YCdCu (I4mm)

YCdCu was modelled from YAgCu (I4mm) by replacing Ag by Cd.

How was it computed?
Structure relaxed by r2SCAN in our DFT code. Relaxed separately: the hybrid HSE06 (our DFT code).

Computing times, on virtual CPUs of a shared Intel Xeon server
Method | k-points | One run
r2SCAN (our DFT code) | 11×11×11 | 62 s on 1 CPU
r2SCAN-L (VASP) | 11×11×11 | not given
r2SCAN+SOC (our DFT code) | 11×11×11 | 2.6 min on 1 CPU
HSE12s (our DFT code) | 9×9×9 | 1.8 min on 4 CPUs
HSE06 (our DFT code) | 9×9×9 | 71 s on 4 CPUs
One run is the wall time to compute the 3-atom cell from scratch, at fixed geometry with those k-points, plus any analysis of its bands, orbitals and charges, which differs between methods.

The cell's proportions changed by 23% as it relaxed. The plasma energy is the unscreened one, from the bands' slopes on the Fermi surface, which was sampled on a fine grid of its own, and not on the k-mesh. It is not the plasmon's energy, which is shifted by transitions between bands. Among metals that have been measured, Drude fits to optical data mostly come within 10% of such values for simple and noble metals. They are up to about 40% lower for transition metals and their compounds, and lower still for strongly correlated ones. The mean over directions is a root mean square. The resistivity is only the part that phonons cause in a perfect, ordered crystal, by the Boltzmann equation with harmonic phonons and no thermal expansion. In tests, half of 74 compounds measured 1.1 to 2 times r2SCAN's value, or 1.2 to 2.1 times PBEsol's, in part from their defects. A quarter measured more, carbides often several times as much, and a few about a third less than was computed. The mean over directions is the inverse of the mean conductivity, and is near a polycrystal's value. HSE06 tends to make a metal's bands too wide and its moments too large, so a GGA is often nearer to measurement.

What does the calculation predict?
Property | r2SCAN | HSE06
Formation energy (eV/atom) | −0.177 | −0.203
Volume per atom (Å³) | 20.68 | 21.21
Resistivity from phonons at 300 K (mean over directions), in μΩ cm | 31.2 | n/a
Drude plasma energy (mean over directions), in eV | 5.10 | n/a

It has no band gap in r2SCAN. It has none in HSE12s or HSE06 either. LDA in the program GPAW disagrees on the volume per atom, giving 19.14 Å³.

What is known of its stability?
At 0 K, r2SCAN finds no imaginary vibration in a supercell of 192 atoms.

Where are the atoms?
The crystal is tetragonal (I4mm). Its primitive cell in extended XYZ format, in Å:
3
Lattice="0 -3.3916 0 -3.3916 0 0 1.6958 -1.6958 -5.3939" pbc="T T T"
Cu -1.696 -1.696 -1.886
Y 0 -3.392 -0.094
Cd 0 -3.392 -3.281